Tl2PbSe3 (C2/m)

This crystal was modelled from Tl2SnSe3 (P-1; itself made from K2SnSe3 by substitution) by replacing Sn by Pb.

PBEsol: plane-wave DFT (GPAW), gave the structure
PET-OMAD-S: machine-learned potential, relaxed for itself

Computing times, on virtual CPUs of a shared server
Method | k-points | One run
PBEsol (GPAW) | 5×5×4 | 2.7 min on 6 CPUs
rSCAN (VASP) | 5×5×4 | not given
HSE06 (VASP) | 3×3×2 | not given
PET-OMAD-S | n/a | under 1 s on 1 CPU
One run is the wall time to compute the 12-atom cell from scratch, at fixed geometry with those k-points, plus any analysis of its bands, orbitals and charges, which differs between methods.

An atom moved by 1.2 Å as the cell relaxed, so its bonds may not be those that it was built with. The cell's proportions changed by 47% as it relaxed. The density of states is a broadened average over interpolated bands, and can be 20% or more from the value at the Fermi level itself.

Monoclinic, C2/m (No. 12), with a = 13.439 Å, b = 5.877 Å, c = 8.663 Å, β = 109.2°
Se 4i (0.4993, 0, 0.249), 4i (0.1660, 0, 0.582), 4i (0.1663, 0, 0.083)
Pb 4i (0.3335, 0, 0.416)
Tl 4i (0.6686, 0, 0.084), 4i (0.0009, 0, 0.250)

Method | Formation energy (eV/atom) | Volume per atom (Å³) | Bulk modulus (GPa) | Density of states within 0.4 eV of E_F (states/eV per atom)
PBEsol | −0.333 | 26.93 | n/a | 0.43
PET-OMAD-S | −0.337 | 27.03 | 46 | n/a

It has no band gap in PBEsol, and the states at the Fermi level are mainly Se p and Tl s.

At 0 K, PET-OMAD-S finds no imaginary vibration in a supercell of 24 atoms.